Relaxed structures: KCaHfNbO6

In KCaHfNbO6, every K atom was replaced by Li, Na, Rb or Cs. Each began in the structure of KCaHfNbO6, and the atoms and the lattice relaxed within its symmetry.

NaCaHfNbO6 (F-43m), unstable to distortion according to a learned potential, relaxed in PBEsol (Quantum ESPRESSO):
{"group": "F-43m", "cell": {"a": 8.023}, "sites": [["Ca", "4c", 0.25, 0.25, 0.25], ["Hf", "4b", 0, 0, 0.5], ["Na", "4d", 0.25, 0.25, 0.75], ["Nb", "4a", 0, 0, 0], ["O", "24f", 0, 0, 0.2451]]}

RbCaHfNbO6 (F-43m), held on the lattice of KCaHfNbO6, relaxed in PBEsol (Quantum ESPRESSO):
{"group": "F-43m", "cell": {"a": 8.061}, "sites": [["Ca", "4c", 0.25, 0.25, 0.25], ["Hf", "4b", 0, 0, 0.5], ["Nb", "4a", 0, 0, 0], ["O", "24f", 0, 0, 0.2449], ["Rb", "4d", 0.25, 0.25, 0.75]]}
